Relaxed structures: TaSe3

In TaSe3, one Ta atom in 12 (site 1 of 2) was replaced by Sr or Au. All runs used one cell of 48 atoms, in which the atoms and the lattice relaxed.

Sr substituting for Ta (site 1 of 2) in TaSe3 (P21/m), 1 in 12, relaxed in r2SCAN+rVV10:
48
Lattice="10.0867 0 0.1007 0 10.7091 0 -3.2384 0 10.1133" pbc="T T T"
Se 4.048 2.677 0.917
Se 4.125 6.172 0.931
Se 4.125 9.891 0.931
Se 7.265 2.677 1.253
Se 0.529 0.494 1.479
Se 0.529 4.861 1.479
Se 7.47 6.158 1.476
Se 7.47 9.906 1.476
Se 0.055 8.032 1.607
Ta 5.668 8.032 2.089
Ta 5.605 0.909 2.21
Ta 5.605 4.446 2.21
Sr -0.524 2.677 3.09
Ta -0.714 6.252 3.326
Ta -0.714 9.812 3.326
Se 1.438 0.576 3.663
Se 1.438 4.778 3.663
Se 4.672 6.314 3.823
Se 1.145 8.032 3.812
Se 4.672 9.75 3.823
Se 4.668 2.677 3.892
Se 7.535 0.795 4.203
Se 7.535 4.559 4.203
Se 7.562 8.032 4.164
Se -0.745 6.249 6.104
Se -0.745 9.814 6.104
Se -0.734 2.677 6.174
Se 5.606 2.677 6.414
Se 5.571 6.267 6.372
Se 5.571 9.797 6.372
Se 2.102 8.032 6.483
Se 2.167 0.898 6.568
Se 2.167 4.457 6.568
Ta 7.504 0.878 6.93
Ta 7.504 4.476 6.93
Ta 7.495 8.032 6.927
Ta 1.025 2.677 8.213
Ta 1.131 6.32 8.205
Ta 1.131 9.744 8.205
Se 6.67 2.677 8.692
Se 6.617 6.243 8.665
Se 6.617 9.821 8.665
Se -0.702 0.847 8.825
Se 2.943 0.903 8.805
Se -0.702 4.507 8.825
Se 2.943 4.452 8.805
Se -0.752 8.032 8.863
Se 2.772 8.032 9.376

Sr substituting for Ta (site 1 of 2) in TaSe3 (P21/m), 1 in 12, relaxed in rVV10:
48
Lattice="10.1639 0 0.1496 0 10.8605 0 -3.2153 0 10.2295" pbc="T T T"
Se 4.058 2.715 0.953
Se 4.142 6.265 0.974
Se 4.142 10.026 0.974
Se 7.345 2.715 1.278
Se 0.575 0.506 1.477
Se 0.575 4.925 1.477
Se 7.554 6.253 1.516
Se 7.554 10.038 1.516
Se 0.104 8.145 1.596
Ta 5.718 8.145 2.149
Ta 5.658 0.923 2.251
Ta 5.658 4.508 2.251
Sr -0.501 2.715 3.107
Ta -0.672 6.345 3.355
Ta -0.672 9.945 3.355
Se 1.491 0.593 3.73
Se 1.491 4.837 3.73
Se 4.69 6.401 3.899
Se 1.217 8.145 3.879
Se 4.69 9.89 3.899
Se 4.685 2.715 3.954
Se 7.614 0.807 4.286
Se 7.614 4.623 4.286
Se 7.643 8.145 4.255
Se -0.714 2.715 6.241
Se -0.728 6.337 6.186
Se -0.728 9.953 6.186
Se 5.646 2.715 6.519
Se 5.61 6.355 6.486
Se 5.61 9.935 6.486
Se 2.233 0.909 6.638
Se 2.233 4.521 6.638
Se 2.187 8.145 6.562
Ta 7.566 0.894 7.069
Ta 7.566 4.536 7.069
Ta 7.555 8.145 7.076
Ta 1.089 2.715 8.309
Ta 1.189 6.403 8.304
Ta 1.189 9.888 8.304
Se 6.681 6.326 8.847
Se 6.681 9.965 8.847
Se -0.675 0.864 8.947
Se 6.731 2.715 8.866
Se -0.675 4.566 8.947
Se 3.006 0.918 8.972
Se 3.006 4.513 8.972
Se -0.722 8.145 8.988
Se 2.859 8.145 9.488

Au substituting for Ta (site 1 of 2) in TaSe3 (P21/m), 1 in 12, relaxed in r2SCAN+rVV10:
48
Lattice="9.9412 0 0.1867 0 10.5612 0 -3.0995 0 10.0168" pbc="T T T"
Se 3.969 6.169 0.949
Se 3.969 9.673 0.949
Se 3.894 2.64 0.987
Se 7.273 2.64 1.224
Se 7.52 6.136 1.471
Se 7.52 9.705 1.471
Se 0.446 0.853 1.632
Se 0.446 4.428 1.632
Se 0.308 7.921 1.573
Ta 5.564 0.867 2.066
Ta 5.564 4.413 2.066
Ta 5.642 7.921 2.053
Au 9.045 2.64 3.049
Ta -0.511 6.162 3.32
Ta -0.511 9.68 3.32
Se 4.627 2.64 3.779
Se 4.653 6.185 3.773
Se 4.653 9.656 3.773
Se 1.426 0.773 3.909
Se 1.426 4.508 3.909
Se 1.353 7.921 3.935
Se 7.505 0.854 4.153
Se 7.505 4.427 4.153
Se 7.539 7.921 4.171
Se -0.625 2.64 6.096
Se -0.671 6.157 6.053
Se -0.671 9.685 6.053
Se 5.506 2.64 6.314
Se 5.525 6.149 6.32
Se 5.525 9.693 6.32
Se 2.197 7.921 6.446
Se 2.205 0.85 6.485
Se 2.205 4.43 6.485
Ta 7.423 0.912 6.917
Ta 7.423 4.368 6.917
Ta 7.409 7.921 6.918
Ta 1.192 2.64 8.174
Ta 1.212 6.164 8.157
Ta 1.212 9.678 8.157
Se 6.562 6.149 8.639
Se 6.562 9.693 8.639
Se 6.562 2.64 8.662
Se -0.685 7.921 8.741
Se -0.677 0.864 8.769
Se -0.677 4.416 8.769
Se 2.87 0.898 9.233
Se 2.87 4.382 9.233
Se 2.864 7.921 9.256

Au substituting for Ta (site 1 of 2) in TaSe3 (P21/m), 1 in 12, relaxed in rVV10:
48
Lattice="10.0162 0 0.2213 0 10.6902 0 -3.0916 0 10.2126" pbc="T T T"
Se 3.905 2.673 1.013
Se 3.977 6.246 0.982
Se 3.977 9.79 0.982
Se 7.36 2.673 1.283
Se 7.596 6.214 1.524
Se 7.596 9.821 1.524
Se 0.536 0.821 1.643
Se 0.536 4.524 1.643
Se 0.355 8.018 1.597
Ta 5.604 0.881 2.122
Ta 5.604 4.464 2.122
Ta 5.681 8.018 2.114
Au -0.821 2.673 2.905
Ta -0.486 6.237 3.382
Ta -0.486 9.799 3.382
Se 4.637 2.673 3.859
Se 4.663 6.258 3.853
Se 4.663 9.778 3.853
Se 1.476 0.78 4.008
Se 1.476 4.566 4.008
Se 1.409 8.018 4.014
Se 7.574 0.861 4.264
Se 7.574 4.484 4.264
Se 7.603 8.018 4.281
Se -0.612 2.673 6.221
Se -0.66 6.233 6.175
Se -0.66 9.802 6.175
Se 5.533 2.673 6.456
Se 5.552 6.224 6.469
Se 5.552 9.811 6.469
Se 2.267 0.868 6.63
Se 2.267 4.477 6.63
Se 2.27 8.018 6.593
Ta 7.475 0.923 7.086
Ta 7.475 4.422 7.086
Ta 7.462 8.018 7.087
Ta 1.253 6.241 8.326
Ta 1.253 9.795 8.326
Ta 1.23 2.673 8.35
Se 6.584 6.225 8.844
Se 6.584 9.811 8.844
Se -0.676 0.872 8.947
Se 6.595 2.673 8.867
Se -0.676 4.473 8.947
Se -0.682 8.018 8.919
Se 2.932 0.903 9.442
Se 2.932 4.442 9.442
Se 2.931 8.018 9.457
